Relaxed structures: CeTi2O6

One point defect at a time was put into CeTi2O6: O vacancy; Ti vacancy; F interstitial. The perfect cell has 27 atoms. Its lattice was held, and the atoms relaxed.

CeTi2O6 (P-31m), relaxed in PBEsol:
{"group": "P-31m", "cell": {"a": 5.07, "c": 4.84}, "sites": [["Ce", "1a", 0, 0, 0], ["O", "6k", 0, 0.3585, 0.2792], ["Ti", "2d", "1/3", "2/3", 0.5]]}

A neutral Ti vacancy in CeTi2O6 (P-31m), 27-atom cell, spin-polarized, relaxed in PBEsol:
{"group": "C2", "cell": {"a": 10.927, "b": 8.782, "c": 7.009, "beta": 106.02}, "sites": [["Ce", "2b", 0, 0.667, 0.5], ["Ce", "4c", 0.1687, 0.1552, 0.831], ["O", "4c", 0.0261, 0.4877, 0.3036], ["O", "4c", 0.0307, 0.845, 0.2859], ["O", "4c", 0.0427, 0.1666, 0.3122], ["O", "4c", 0.13, 0.9831, 0.0429], ["O", "4c", 0.1303, 0.6711, 0.0174], ["O", "4c", 0.1686, 0.3232, 0.0765], ["O", "4c", 0.2038, 0.3428, 0.6265], ["O", "4c", 0.2064, 0.9936, 0.6105], ["O", "4c", 0.218, 0.6698, 0.655], ["Ti", "2a", 0, 0.805, 0], ["Ti", "4c", 0.1487, 0.3486, 0.337], ["Ti", "4c", 0.1638, 0.9964, 0.3219]]}

A neutral F interstitial in CeTi2O6 (P-31m), 27-atom cell, spin-polarized, relaxed in PBEsol:
28
Lattice="5.463 -4.391 -0.0756 5.463 4.391 -0.0756 2.0275 0 6.7097" pbc="T T T"
O 6.892 -2.168 0.045
O 1.327 -0.625 0.258
O 6.744 0.534 0.278
Ce 4.96 -2.196 1.103
O 8.655 -0.416 1.714
O 2.821 0.688 1.864
O 8.313 2.181 1.962
Ti 7.019 3.628 2.143
Ti 7.103 0.695 2.164
O 5.786 2.234 2.265
F 5.081 -0.07 2.439
O 5.647 -3.809 2.467
O 6.758 -1.435 2.756
Ce 9.152 -2.191 3.12
O 7.183 0.719 4.094
O 7.241 3.761 4.078
Ti 11.302 0.682 4.315
O 4.601 -2.166 4.437
Ti 5.857 -0.731 4.391
O 7.247 -2.248 4.52
O 9.963 -0.606 4.649
O 4.504 0.648 4.75
Ce 8.047 2.19 5.521
O 11.528 0.703 6.227
O 6.066 -0.648 6.315
O 6.016 2.201 6.516
Ti 10.243 -0.706 6.595
Ti 4.722 0.724 6.625
